Computed properties of Ti3TaSe6Te2 (P2/m)

Ti3TaSe6Te2 was built from Hf3ZrSe6Te2 (P2/m; itself made from HfSe2 by substitution) by replacing Zr by Ta, then replacing Hf by Ti.

Method
r2SCAN+rVV10: meta-GGA DFT (our DFT code), gave the structure
HSE06: hybrid DFT (our DFT code), at the r2SCAN+rVV10 geometry
rVV10: plane-wave DFT (our DFT code), relaxed for itself

Computing times, on virtual CPUs of a shared AMD EPYC server
Method | k-points | One run
r2SCAN+rVV10 (our DFT code) | 5×9×3 | 80 s on 2 CPUs
rVV10 (our DFT code) | 5×9×3 | 2 min on 1 CPU
r2SCAN (our DFT code) | 5×9×3 | 1.7 min on 1 CPU
MS-B86bl (VASP) | 5×9×3 | not given
HSE06 (our DFT code) | 5×9×3 | 1.8 min on 8 CPUs
One run is the wall time to compute the 12-atom cell from scratch, at fixed geometry with those k-points, plus any analysis of its bands, orbitals and charges, which differs between methods.

HSE06 tends to make a metal's bands too wide and its moments too large, so a GGA is often nearer to measurement. The density of states is a broadened average over interpolated bands, and can be 20% or more from the value at the Fermi level itself.

Structure
The crystal is monoclinic (P2/m). Its primitive cell in extended XYZ format, in Å:
12
Lattice="6.2029 0 0.0032 0 3.5745 0 -0.002 0 12.6695" pbc="T T T"
Se 2.07 0 1.508
Se 1.038 1.787 11.158
Se 2.079 0 7.861
Se 4.122 0 4.811
Se 5.163 1.787 1.515
Se 4.131 0 11.165
Ta -0.001 0 6.335
Te 1.051 1.787 4.49
Te 5.15 1.787 8.183
Ti 0 0 0
Ti 3.101 1.787 0.002
Ti 3.1 1.787 6.336

Stability
At 0 K, r2SCAN+rVV10 finds no imaginary vibration at the zone centre, though rVV10 finds it unstable, with imaginary vibration at the zone centre (down to 54i cm⁻¹).

Properties
Property | r2SCAN+rVV10 | HSE06 | rVV10
Formation energy (eV/atom) | −1.088 | n/a | −0.880
Volume per atom (Å³) | 23.41 | n/a | 24.00
Bulk modulus (GPa) | n/a | n/a | 37
Density of states within 0.4 eV of E_F (states/eV per atom) | 0.43 | 0.31 | 0.51
Shear modulus (GPa) | n/a | n/a | 24
Highest phonon at Γ (cm⁻¹) | 314 | n/a | 288

It has no band gap in r2SCAN+rVV10. It has none in HSE06 either.